Crystal record: NbAgIn2 (P4/mmm)

NbAgIn2 was modelled from NbCuIn2 (P4/mmm) by replacing Cu by Ag.

r2SCAN: meta-GGA DFT, gave the structure
HSE06: hybrid DFT, relaxed for itself

Computing times, on virtual CPUs of a shared AMD EPYC server
Method | k-points | One run
r2SCAN | 9×9×9 | 29 s on 1 CPU
r2SCAN+SOC | 9×9×9 | 44 s on 1 CPU
HSE06 | 7×7×7 | 42 s on 2 CPUs
One run is the wall time to compute the 4-atom cell from scratch, at fixed geometry with those k-points, plus any analysis of its bands, orbitals and charges, which differs between methods.

The plasma energy is the unscreened one, from the bands' slopes on the Fermi surface, which was sampled on a fine grid of its own, and not on the k-mesh. It is not the plasmon's energy, which is shifted by transitions between bands. Among metals that have been measured, Drude fits to optical data mostly come within 10% of such values for simple and noble metals. They are up to about 40% lower for transition metals and their compounds, and lower still for strongly correlated ones. The mean over directions is a root mean square. The resistivity is only the part that phonons cause in a perfect, ordered crystal, by the Boltzmann equation with harmonic phonons and no thermal expansion. In tests, half of 74 compounds measured 1.1 to 2 times r2SCAN's value, or 1.2 to 2.1 times PBEsol's, in part from their defects. A quarter measured more, carbides often several times as much, and a few about a third less than was computed. The mean over directions is the inverse of the mean conductivity, and is near a polycrystal's value. HSE06 tends to make a metal's bands too wide and its moments too large, so a GGA is often nearer to measurement.

Formation energy (eV/atom): r2SCAN gives −0.021, HSE06 gives −0.022
Volume per atom (Å³): r2SCAN gives 19.35, HSE06 gives 19.32
Resistivity from phonons at 300 K (mean over directions), in μΩ cm: r2SCAN gives 10.5
Drude plasma energy (mean over directions), in eV: r2SCAN gives 4.11

It has no band gap in r2SCAN, and the states at the Fermi level are mainly Nb d. It has none in HSE06 either.

At 0 K, r2SCAN finds no imaginary vibration in a supercell of 108 atoms.

The crystal is tetragonal (P4/mmm). Its primitive cell in JSON:
{"lattice_angstrom": [[4.3748, 0.0, 0.0], [0.0, 4.3748, 0.0], [0.0, 0.0, 4.0442]], "species": ["Ag", "Nb", "In", "In"], "fractional": [[0.5, 0.5, 0.0], [0.0, 0.0, 0.0], [0.0, 0.5, 0.5], [0.5, 0.0, 0.5]]}